Orthorhombic CaYZn4 from first principles

The starting structure is a calculated one from the Alexandria database (agm005760058).

Method
Structure relaxed by r2SCAN in a DFT program. Relaxed separately: the hybrid HSE06, PBEsol and the machine-learned potential MACE-MPA-0.

Computing times, on virtual CPUs of a shared AMD EPYC server
Method | k-points | One run
r2SCAN | 10×10×10 | 94 s on 1 CPU
PBEsol | 10×10×10 | 62 s on 1 CPU
r2SCAN+SOC | 10×10×10 | 1.9 min on 2 CPUs
HISS | 8×8×8 | 38 s on 8 CPUs
HSE06 | 8×8×8 | 40 s on 8 CPUs
MACE-MPA-0 | n/a | under 1 s on 1 CPU
One run is the wall time to compute the 6-atom cell from scratch, at fixed geometry with those k-points, plus any analysis of its bands, orbitals and charges, which differs between methods.

HSE06 tends to make a metal's bands too wide and its moments too large, so a GGA is often nearer to measurement. The density of states is a broadened average over interpolated bands, and can be 20% or more from the value at the Fermi level itself.

Properties
Property | r2SCAN | HSE06 | PBEsol | MACE-MPA-0
Formation energy (eV/atom) | −0.369 | −0.330 | −0.327 | −0.346
Volume per atom (Å³) | 20.55 | 21.25 | 19.92 | 21.07
Bulk modulus (GPa) | n/a | n/a | 62 | 48
Density of states at E_F (states/eV per atom) | 0.53 | 0.43 | 0.58 | n/a
Shear modulus (GPa) | n/a | n/a | 36 | 29
Debye temperature from elasticity (K) | n/a | n/a | 314 | 286
Highest phonon at Γ (cm⁻¹) | 209 | 205 | 213 | 166

It has no band gap in r2SCAN, and the states at the Fermi level are mainly Zn p and Y d. It has none in HISS or HSE06 either.

Stability
At 0 K, r2SCAN finds it unstable, with imaginary vibration at the zone centre (down to 45i cm⁻¹).

Structure
The crystal is orthorhombic (Immm). Its primitive cell in fractional coordinates:
a, b, c = 5.727, 5.727, 5.727 Å; α, β, γ = 134.54°, 101.12°, 96.07°
Ca 0 0 0
Zn 0.5707 0.3327 0.238
Zn 0.4293 0.6673 0.762
Zn 0.0948 0.3327 0.762
Zn 0.9052 0.6673 0.238
Y 0.5 0 0.5